Relaxed structures: CaZrNi4Ge4

Biaxial strain was applied to CaZrNi4Ge4 in the (100) plane. Positive strain is tensile. Indices refer to the conventional cell of the ordered crystal (C2/m). On the tetragonal axes of the simpler crystal in which Ca and Zr aren't told apart, (100) is of the type {001}. The atoms and the rest of the lattice relaxed, so that the only stress is the imposed one.

CaZrNi4Ge4 (C2/m), -1% biaxial strain in the (100) plane, relaxed in PBEsol (GPAW):
{"group": "C2/m", "cell": {"a": 10.681, "b": 3.889, "c": 7.788, "beta": 111.32}, "sites": [["Ca", "2c", 0, 0, 0.5], ["Ge", "4i", 0.1203, 0.5, 0.8178], ["Ge", "4i", 0.1274, 0.5, 0.306], ["Ni", "4i", 0.2456, 0, 0.8771], ["Ni", "4i", 0.247, 0.5, 0.6272], ["Zr", "2a", 0, 0, 0]]}

CaZrNi4Ge4 (C2/m), -0.5% biaxial strain in the (100) plane, relaxed in PBEsol (GPAW):
{"group": "C2/m", "cell": {"a": 10.634, "b": 3.909, "c": 7.828, "beta": 111.52}, "sites": [["Ca", "2c", 0, 0, 0.5], ["Ge", "4i", 0.1211, 0.5, 0.8179], ["Ge", "4i", 0.1279, 0.5, 0.3064], ["Ni", "4i", 0.2459, 0, 0.8772], ["Ni", "4i", 0.2473, 0.5, 0.6272], ["Zr", "2a", 0, 0, 0]]}

CaZrNi4Ge4 (C2/m), +0.5% biaxial strain in the (100) plane, relaxed in PBEsol (GPAW):
{"group": "C2/m", "cell": {"a": 10.541, "b": 3.948, "c": 7.906, "beta": 111.91}, "sites": [["Ca", "2c", 0, 0, 0.5], ["Ge", "4i", 0.123, 0.5, 0.8181], ["Ge", "4i", 0.1287, 0.5, 0.3071], ["Ni", "4i", 0.2466, 0, 0.8774], ["Ni", "4i", 0.2481, 0.5, 0.6269], ["Zr", "2a", 0, 0, 0]]}

CaZrNi4Ge4 (C2/m), +1% biaxial strain in the (100) plane, relaxed in PBEsol (GPAW):
{"group": "C2/m", "cell": {"a": 10.495, "b": 3.968, "c": 7.946, "beta": 112.1}, "sites": [["Ca", "2c", 0, 0, 0.5], ["Ge", "4i", 0.124, 0.5, 0.8181], ["Ge", "4i", 0.1291, 0.5, 0.3073], ["Ni", "4i", 0.247, 0, 0.8776], ["Ni", "4i", 0.2486, 0.5, 0.6266], ["Zr", "2a", 0, 0, 0]]}

CaZrNi4Ge4 (C2/m), +1% biaxial strain in the (100) plane, other dimensions held, relaxed in PBEsol (GPAW):
{"group": "C2/m", "cell": {"a": 10.602, "b": 3.968, "c": 7.946, "beta": 111.91}, "sites": [["Ca", "2c", 0, 0, 0.5], ["Ge", "4i", 0.1234, 0.5, 0.8185], ["Ge", "4i", 0.1291, 0.5, 0.3069], ["Ni", "4i", 0.2465, 0, 0.8774], ["Ni", "4i", 0.2482, 0.5, 0.627], ["Zr", "2a", 0, 0, 0]]}
